Relaxed structures: WMo2Ge4Si2

Films of WMo2Ge4Si2 were cut with (010), (100) or (110) faces. Each has the bulk's composition, and bare surfaces. Indices refer to the conventional cell of the ordered crystal (Fmm2). The in-plane lattice was held at the bulk's, and all atoms relaxed.

WMo2Ge4Si2 (Fmm2), relaxed in PBEsol:
{"group": "Fmm2", "cell": {"a": 4.623, "b": 8.061, "c": 13.856}, "sites": [["Ge", "8c", 0, 0.1642, 0.5017], ["Ge", "8c", 0, 0.1643, 0.8315], ["Mo", "4a", 0, 0, 0.3307], ["Mo", "4a", 0, 0, 0.667], ["Si", "8c", 0, 0.1605, 0.1669], ["W", "4a", 0, 0, 0.0024]]}

The (010) surface of WMo2Ge4Si2 (Fmm2), 12.1 Å film, relaxed in r2SCAN:
27
Lattice="4.6479 0 0 -2.3239 6.9638 0 0 0 23.7104" pbc="T T F"
Ge 0 4.679 6.369
Ge 2.324 6.919 6.367
Si 2.324 2.329 6.808
W 2.324 0.029 7.81
Mo 2.324 4.609 7.833
Mo 0 2.326 7.956
Ge 0 0.013 9.092
Ge 0 4.631 9.097
Si 2.324 2.323 9.208
Ge 2.324 0.015 10.522
Ge 2.324 4.623 10.524
Si 0 2.323 10.562
W 0 0.032 11.855
Mo 2.324 2.323 11.855
Mo 0 4.61 11.855
Si 0 2.323 13.149
Ge 2.324 0.015 13.188
Ge 2.324 4.623 13.186
Si 2.324 2.323 14.503
Ge 0 0.013 14.619
Ge 0 4.631 14.613
Mo 0 2.326 15.755
W 2.324 0.029 15.9
Mo 2.324 4.609 15.877
Si 2.324 2.329 16.902
Ge 0 4.679 17.341
Ge 2.324 6.919 17.344

The (010) surface of WMo2Ge4Si2 (Fmm2), 12.1 Å film, relaxed in PBEsol:
27
Lattice="4.6227 0 0 -2.3114 6.9281 0 0 0 23.7104" pbc="T T F"
Ge 0 4.623 6.372
Ge 2.311 6.902 6.368
Si 2.311 2.325 6.782
W 2.311 0.027 7.789
Mo 2.311 4.588 7.829
Mo 0 2.315 7.949
Ge 0 0.009 9.091
Ge 0 4.611 9.098
Si 2.311 2.312 9.199
Ge 2.311 0.014 10.518
Ge 2.311 4.599 10.521
Si 0 2.314 10.552
W 0 0.033 11.855
Mo 2.311 2.309 11.855
Mo 0 4.587 11.855
Ge 2.311 0.014 13.192
Si 0 2.314 13.159
Ge 2.311 4.599 13.19
Si 2.311 2.312 14.511
Ge 0 0.009 14.619
Ge 0 4.611 14.612
Mo 0 2.315 15.761
W 2.311 0.027 15.921
Mo 2.311 4.588 15.881
Si 2.311 2.325 16.928
Ge 0 4.623 17.339
Ge 2.311 6.902 17.342

The (100) surface of WMo2Ge4Si2 (Fmm2), 9.2 Å film, relaxed in r2SCAN:
36
Lattice="8.0462 -0.0178 0 -3.9923 6.9859 0 0 0 19.9342" pbc="T T F"
Ge 0.694 1.1 6.343
Ge 3.44 5.821 6.343
Ge -0.648 3.552 6.357
Ge 0.646 5.775 6.357
Si 3.395 1.236 6.606
Mo 5.974 1.188 6.599
Si 4.658 3.406 6.606
W 2.082 3.452 6.615
Mo -1.985 5.818 6.644
Ge 5.351 0.002 8.777
Ge 1.364 2.324 8.787
Ge 6.697 2.315 8.777
Ge 2.708 4.634 8.787
Si -2.641 4.69 8.795
Mo -0.012 4.67 8.811
Si -1.329 6.945 8.795
W -3.965 6.97 8.794
Mo 4.035 2.316 8.888
Mo -1.985 5.818 11.046
Ge 0.681 1.15 11.148
Si 3.379 1.188 11.139
Mo 6.008 1.168 11.123
Si 4.691 3.444 11.139
W 2.054 3.468 11.14
Ge 3.391 5.808 11.148
Ge -0.668 3.504 11.158
Ge 0.677 5.817 11.158
Mo 4.034 2.316 13.29
Si -2.624 4.737 13.328
Mo -0.045 4.689 13.336
Si -1.362 6.908 13.328
W -3.937 6.954 13.319
Ge 5.372 0.05 13.577
Ge 1.413 2.337 13.591
Ge 6.665 2.274 13.577
Ge 2.721 4.584 13.591

The (100) surface of WMo2Ge4Si2 (Fmm2), 9.2 Å film, relaxed in PBEsol:
36
Lattice="8.0153 0 0 -3.9616 6.9679 0 0 0 19.9342" pbc="T T F"
Ge 0.691 1.111 6.355
Ge -0.642 3.538 6.373
Ge 0.661 5.778 6.373
Ge 3.429 5.818 6.355
Si 3.383 1.231 6.612
Mo 5.962 1.194 6.617
Si 4.655 3.419 6.612
W 2.078 3.454 6.626
Mo -1.967 5.807 6.664
Ge 5.331 0.01 8.784
Ge 1.362 2.322 8.791
Ge 6.679 2.328 8.784
Ge 2.708 4.636 8.791
Si -2.622 4.672 8.804
Mo 0 4.663 8.821
Si -1.304 6.938 8.804
W -3.935 6.952 8.804
Mo 4.025 2.321 8.893
Mo -1.963 5.805 11.042
Ge 0.681 1.152 11.143
Si 3.366 1.188 11.13
Mo 5.989 1.179 11.113
Ge -0.658 3.494 11.15
W 2.054 3.468 11.13
Si 4.685 3.454 11.13
Ge 0.691 5.812 11.15
Ge 3.389 5.806 11.143
Mo 4.022 2.323 13.27
Si -2.606 4.715 13.323
Mo -0.026 4.678 13.317
W -3.911 6.938 13.309
Si -1.333 6.903 13.323
Ge 5.346 0.054 13.562
Ge 1.402 2.334 13.579
Ge 6.649 2.294 13.562
Ge 2.718 4.595 13.579

The (110) surface of WMo2Ge4Si2 (Fmm2), 8.0 Å film, relaxed in r2SCAN:
36
Lattice="4.6527 0 0 0 13.9275 0 0 0 20.3331" pbc="T T F"
Ge 1.968 0.017 6.368
Ge 1.955 9.253 6.365
Si 1.817 4.658 6.503
Mo 1.207 2.361 7.265
W 1.21 6.93 7.291
Mo 1.254 11.605 7.322
Ge 4.586 13.885 7.733
Ge 4.59 9.329 7.751
Si 0.012 4.642 7.974
Ge 3.471 2.353 8.372
Ge 3.473 6.938 8.38
Si 3.492 11.599 8.519
Mo 2.305 4.642 9.218
Mo 2.303 9.324 9.207
W 2.298 13.887 9.186
Si 1.181 11.604 9.814
Ge 1.155 2.332 9.852
Ge 1.162 6.956 9.873
Si 4.576 4.64 10.519
Ge 4.602 9.295 10.481
Ge 4.595 13.919 10.46
Mo 3.454 2.36 11.126
W 3.459 6.923 11.147
Mo 3.452 11.606 11.115
Si 2.265 4.635 11.814
Ge 2.286 9.317 11.961
Ge 2.284 13.902 11.953
Si 1.092 11.605 12.36
Ge 1.166 2.366 12.582
Ge 1.171 6.922 12.6
Mo 4.503 4.641 13.011
W 4.547 13.894 13.042
Mo 4.55 9.324 13.068
Si 3.94 11.621 13.83
Ge 3.802 2.289 13.968
Ge 3.789 6.98 13.966

The (110) surface of WMo2Ge4Si2 (Fmm2), 8.0 Å film, relaxed in PBEsol:
36
Lattice="4.6463 0 0 0 13.8563 0 0 0 20.3331" pbc="T T F"
Ge 2.045 0.017 6.414
Ge 2.037 9.21 6.412
Si 1.906 4.629 6.552
Mo 1.225 2.346 7.287
W 1.226 6.896 7.305
Mo 1.269 11.547 7.336
Ge 4.599 9.281 7.731
Ge 4.596 13.817 7.718
Si 0.021 4.616 7.949
Ge 3.483 2.336 8.379
Ge 3.484 6.908 8.388
Si 3.499 11.539 8.512
Mo 2.307 4.618 9.228
Mo 2.298 9.275 9.214
W 2.294 13.817 9.197
Si 1.175 11.543 9.825
Ge 1.159 2.321 9.865
Ge 1.164 6.92 9.88
Si 4.574 4.614 10.508
Ge 4.59 9.249 10.469
Ge 4.585 13.848 10.453
Mo 3.451 2.347 11.119
W 3.455 6.889 11.136
Mo 3.442 11.546 11.105
Si 2.25 4.611 11.821
Ge 2.265 13.836 11.946
Ge 2.266 9.264 11.955
Si 1.082 11.544 12.384
Ge 1.15 2.353 12.602
Ge 1.153 6.889 12.615
Mo 4.48 4.619 12.997
Mo 4.524 9.274 13.046
W 4.523 13.824 13.028
Si 3.843 11.557 13.781
Ge 3.712 2.282 13.921
Ge 3.705 6.945 13.92
